Relaxed structures: ScTe

In ScTe, every Te atom was replaced by S or Se. Each began in the structure of ScTe, and the atoms and the lattice relaxed within its symmetry.

ScTe (P63/mmc), relaxed in OFR2 (VASP):
{"group": "P6_3/mmc", "cell": {"a": 4.098, "c": 6.865}, "sites": [["Sc", "2a", 0, 0, 0], ["Te", "2c", "1/3", "2/3", 0.25]]}

ScS (P63/mmc), relaxed in r2SCAN (VASP):
{"group": "P6_3/mmc", "cell": {"a": 3.624, "c": 6.37}, "sites": [["S", "2c", "1/3", "2/3", 0.25], ["Sc", "2a", 0, 0, 0]]}

ScS (P63/mmc), relaxed in LDA (GPAW):
{"group": "P6_3/mmc", "cell": {"a": 3.511, "c": 6.311}, "sites": [["S", "2c", "1/3", "2/3", 0.25], ["Sc", "2a", 0, 0, 0]]}

ScS (P63/mmc), relaxed in OFR2 (VASP):
{"group": "P6_3/mmc", "cell": {"a": 3.579, "c": 6.368}, "sites": [["S", "2c", "1/3", "2/3", 0.25], ["Sc", "2a", 0, 0, 0]]}

ScSe (P63/mmc), relaxed in r2SCAN (VASP):
{"group": "P6_3/mmc", "cell": {"a": 3.81, "c": 6.598}, "sites": [["Sc", "2a", 0, 0, 0], ["Se", "2c", "1/3", "2/3", 0.25]]}

ScSe (P63/mmc), relaxed in LDA (GPAW):
{"group": "P6_3/mmc", "cell": {"a": 3.689, "c": 6.532}, "sites": [["Sc", "2a", 0, 0, 0], ["Se", "2c", "1/3", "2/3", 0.25]]}

ScSe (P63/mmc), relaxed in OFR2 (VASP):
{"group": "P6_3/mmc", "cell": {"a": 3.761, "c": 6.582}, "sites": [["Sc", "2a", 0, 0, 0], ["Se", "2c", "1/3", "2/3", 0.25]]}

ScSe (P63/mmc), held on the lattice of ScTe, relaxed in r2SCAN (VASP):
{"group": "P6_3/mmc", "cell": {"a": 4.165, "c": 6.87}, "sites": [["Sc", "2a", 0, 0, 0], ["Se", "2c", "1/3", "2/3", 0.25]]}

ScSe (P63/mmc), held on the lattice of ScTe, relaxed in PBEsol (VASP):
{"group": "P6_3/mmc", "cell": {"a": 4.045, "c": 6.945}, "sites": [["Sc", "2a", 0, 0, 0], ["Se", "2c", "1/3", "2/3", 0.25]]}

ScSe (P63/mmc), held on the lattice of ScTe, relaxed in LDA (GPAW):
{"group": "P6_3/mmc", "cell": {"a": 3.993, "c": 6.863}, "sites": [["Sc", "2a", 0, 0, 0], ["Se", "2c", "1/3", "2/3", 0.25]]}

ScSe (P63/mmc), held on the lattice of ScTe, relaxed in OFR2 (VASP):
{"group": "P6_3/mmc", "cell": {"a": 4.097, "c": 6.866}, "sites": [["Sc", "2a", 0, 0, 0], ["Se", "2c", "1/3", "2/3", 0.25]]}
